Sc2SnN (R-3m)

The starting structure is a calculated one from the Alexandria database (agm003636346).

Method
The geometry is from r2SCAN (our DFT code, 500 eV cutoff) under symmetry constraints. Single-point runs followed with the hybrid HSE06 (our DFT code). Values from PBEsol (our DFT code) and the machine-learned potential SevenNet-l3i5 follow a separate relaxation.

Computing times, on virtual CPUs of a shared AMD EPYC server
Method | k-points | One run
r2SCAN (our DFT code) | 14×14×14 | 71 s on 1 CPU
r2SCAN (VASP) | 14×14×14 | not given
PBEsol (our DFT code) | 14×14×14 | 45 s on 1 CPU
TASK (VASP) | 14×14×14 | not given
r2SCAN+D3(BJ) (our DFT code) | 14×14×14 | 49 s on 1 CPU
HSE06 (our DFT code) | 13×13×13 | 38 s on 12 CPUs
SevenNet-l3i5 | n/a | under 1 s on 1 CPU
One run is the wall time to compute the 4-atom cell from scratch, at fixed geometry with those k-points, plus any analysis of its bands, orbitals and charges, which differs between methods.

The Fermi velocity is from interpolated bands, which at times puts it 10 to 20% too low. HSE06 tends to make a metal's bands too wide and its moments too large, so a GGA is often nearer to measurement. The density of states is a broadened average over interpolated bands, and can be 20% or more from the value at the Fermi level itself.

Structure
data_Sc2SnN
_symmetry_space_group_name_H-M 'R-3m'
_symmetry_Int_Tables_number 166
_cell_length_a 3.298
_cell_length_b 3.298
_cell_length_c 21.641
_cell_angle_alpha 90
_cell_angle_beta 90
_cell_angle_gamma 120
loop_
_atom_site_label
_atom_site_fract_x
_atom_site_fract_y
_atom_site_fract_z
N1 0 0 0.5
Sc1 0 0 0.221
Sn1 0 0 0

Properties
Property | r2SCAN | HSE06 | PBEsol | SevenNet-l3i5
Formation energy (eV/atom) | −1.409 | n/a | −1.406 | −1.357
Volume per atom (Å³) | 16.99 | n/a | 16.57 | 17.36
Bulk modulus (GPa) | n/a | n/a | 116 | 107
Density of states at E_F (states/eV per atom) | 0.27 | 0.24 | 0.27 | n/a
Shear modulus (GPa) | n/a | n/a | 74 | 51
Debye temperature from elasticity (K) | n/a | n/a | 473 | 397
Highest phonon at Γ (cm⁻¹) | n/a | n/a | 490 | 410
Mean Fermi velocity (10⁵ m/s) | 5.7 | 6.9 | 5.6 | n/a

It has no band gap in r2SCAN, and the states at the Fermi level are mainly Sc d. It has none in HSE06 either.

Stability
At 0 K, PBEsol finds no imaginary vibration at the zone centre.